Relaxed structures: B

In pure B, every B atom was replaced by Al or In. Each began in the structure of B, and the atoms and the lattice relaxed within its symmetry.

In (R-3m), relaxed in PBEsol (VASP):
{"group": "R-3m", "cell": {"a": 7.958, "c": 21.086}, "sites": [["In", "18h", 0.0809, 0.5404, 0.3059], ["In", "18h", 0.0812, 0.5406, 0.5602]]}
